Crystal record: Y4SeS5 (P-1)

Y4SeS5 was derived from Y2Se3 (C2/c) by replacing 83.3% of the Se by S in an ordered pattern.

How was it computed?
The geometry is from r2SCAN (our DFT code, 500 eV cutoff) under symmetry constraints. Single-point runs followed with the hybrid HSE06 (VASP). Values from PBEsol (our DFT code) follow a separate relaxation.

Computing times, on virtual CPUs of a shared Intel Xeon server
Method | k-points | One run
r2SCAN (our DFT code) | 5×5×4 | 3 min on 1 CPU
PBEsol (our DFT code) | 5×5×4 | 88 s on 1 CPU
HSE06 (VASP) | 3×3×2 | not given
One run is the wall time to compute the 10-atom cell from scratch, at fixed geometry with those k-points, plus any analysis of its bands, orbitals and charges, which differs between methods.

The formation energy's elemental references include the S8 molecule.

What does the calculation predict?
Property | Method and value
Band gap (eV) | r2SCAN gives 1.98, HSE06 gives 2.50, PBEsol gives 1.46
Formation energy (eV/atom) | r2SCAN gives −2.382, PBEsol gives −2.088
Volume per atom (Å³) | r2SCAN gives 26.54, PBEsol gives 25.60
Mean static permittivity | r2SCAN gives 15.3, PBEsol gives 16.7
Bulk modulus (GPa) | PBEsol gives 56
Long-wavelength refractive index | r2SCAN gives 2.39, PBEsol gives 2.59

In r2SCAN the gap is nearly direct; the valence edge is mainly Se p and S p; the conduction edge is mainly Y d.

What is known of its stability?
At 0 K, r2SCAN finds no imaginary vibration at the zone centre. Its r2SCAN energy of mixing from Y2Se3 and Y2S3 in the C2/c structure is −4 meV/atom.

Where are the atoms?
The crystal is triclinic (P-1). Its primitive cell in extended XYZ format, in Å:
10
Lattice="3.5449 -5.8509 0.0187 3.5184 5.8351 -0.0495 -2.3588 -0.0321 6.4403" pbc="T T T"
Se 0.58 2.902 3.195
S 1.772 -2.925 0.009
S 5.095 -1.074 -0.009
S -0.39 1.026 6.419
S 0.799 -1.094 3.241
S 3.905 1.046 3.168
Y 1.739 -3.098 4.855
Y 2.966 3.05 1.555
Y 1.789 0.948 4.835
Y 2.915 -0.996 1.575